Relaxed structures: CeYCo6B4

Biaxial strain was applied to CeYCo6B4 in the (0001) plane. Positive strain is tensile. The atoms and the rest of the lattice relaxed, so that the only stress is the imposed one.

CeYCo6B4 (P6/mmm), -3% biaxial strain in the (0001) plane, relaxed in PBEsol:
{"group": "P6/mmm", "cell": {"a": 4.807, "c": 6.166}, "sites": [["B", "2c", "1/3", "2/3", 0], ["B", "2d", "1/3", "2/3", 0.5], ["Ce", "1b", 0, 0, 0.5], ["Co", "6i", 0, 0.5, 0.2505], ["Y", "1a", 0, 0, 0]]}

CeYCo6B4 (P6/mmm), -1.5% biaxial strain in the (0001) plane, relaxed in PBEsol:
{"group": "P6/mmm", "cell": {"a": 4.881, "c": 6.071}, "sites": [["B", "2c", "1/3", "2/3", 0], ["B", "2d", "1/3", "2/3", 0.5], ["Ce", "1b", 0, 0, 0.5], ["Co", "6i", 0, 0.5, 0.2504], ["Y", "1a", 0, 0, 0]]}

CeYCo6B4 (P6/mmm), +1.5% biaxial strain in the (0001) plane, relaxed in PBEsol:
{"group": "P6/mmm", "cell": {"a": 5.03, "c": 5.892}, "sites": [["B", "2c", "1/3", "2/3", 0], ["B", "2d", "1/3", "2/3", 0.5], ["Ce", "1b", 0, 0, 0.5], ["Co", "6i", 0, 0.5, 0.2498], ["Y", "1a", 0, 0, 0]]}

CeYCo6B4 (P6/mmm), +3% biaxial strain in the (0001) plane, relaxed in PBEsol:
{"group": "P6/mmm", "cell": {"a": 5.104, "c": 5.807}, "sites": [["B", "2c", "1/3", "2/3", 0], ["B", "2d", "1/3", "2/3", 0.5], ["Ce", "1b", 0, 0, 0.5], ["Co", "6i", 0, 0.5, 0.2495], ["Y", "1a", 0, 0, 0]]}

CeYCo6B4 (P6/mmm), +3% biaxial strain in the (0001) plane, other dimensions held, relaxed in PBEsol:
{"group": "P6/mmm", "cell": {"a": 5.104, "c": 5.98}, "sites": [["B", "2c", "1/3", "2/3", 0], ["B", "2d", "1/3", "2/3", 0.5], ["Ce", "1b", 0, 0, 0.5], ["Co", "6i", 0, 0.5, 0.2498], ["Y", "1a", 0, 0, 0]]}
